Crystal record: KAuS3 (C2/c)

The starting structure is a calculated one, made by putting other elements into a structure from the Materials Project or the Crystallography Open Database and relaxing it with the learned potential PET-OMat.

Method
Our DFT code relaxed the cell in HSE06, with our DFT code's soft PAW datasets, plane waves to 420 eV, Gaussian smearing of 0.02 eV. That geometry also served for OFR2 (VASP). A copy was also relaxed with r2SCAN (our DFT code) and the machine-learned potential PET-OMat-S.

Computing times, on virtual CPUs of a shared Intel Xeon server
Method | k-points | One run
HSE06 (our DFT code) | 5×5×4 | 86 s on 4 CPUs
r2SCAN (our DFT code) | 5×5×4 | 1.7 min on 1 CPU
OFR2 (VASP) | 5×5×4 | not given
r2SCAN+D3(BJ)-ATM (our DFT code) | 5×5×4 | 41 s on 1 CPU
HISS (our DFT code) | 3×3×2 | 1.9 min on 1 CPU
PET-OMat-S | n/a | under 1 s on 1 CPU
One run is the wall time to compute the 10-atom cell from scratch, at fixed geometry with those k-points, plus any analysis of its bands, orbitals and charges, which differs between methods. Semilocal runs correct the energies, forces and stresses of HISS (our DFT code) for a coarse k-mesh, and a single run's time leaves them out.

The formation energy's elemental references include the S8 molecule. OFR2 is an orbital-free form of r2SCAN, made for metals, which takes the density's Laplacian in place of the kinetic energy density. OFR2 typically makes a semiconductor's gap 1.0 eV too narrow.

Properties
Property | Method and value
Band gap (eV) | HSE06 gives 2.74, r2SCAN gives 2.02, OFR2 gives 1.88
Formation energy (eV/atom) | HSE06 gives −0.497, r2SCAN gives −0.550, PET-OMat-S gives −0.464
Volume per atom (Å³) | HSE06 gives 29.83, r2SCAN gives 27.21, PET-OMat-S gives 29.06
Harmonic-mean electron mass (m_e) | r2SCAN gives 0.814, OFR2 gives 0.802
Harmonic-mean hole mass (m_e) | OFR2 gives 1.32
Highest TO phonon at Γ (cm⁻¹) | PET-OMat-S gives 421

In HSE06 the gap is indirect.

Stability
At 0 K, PBEsol in our DFT code finds almost no stiffness against one strain.

Structure
The crystal is monoclinic, C2/c (No. 15), with a = 6.459 Å, b = 12.433 Å, c = 7.520 Å, β = 98.9°. Its sites are S 4e (0, 0.1862, 3/4), 8f (0.281, 0.4125, 0.098); K 4e (0, 0.1405, 1/4); Au 4e (0, 0.4177, 1/4).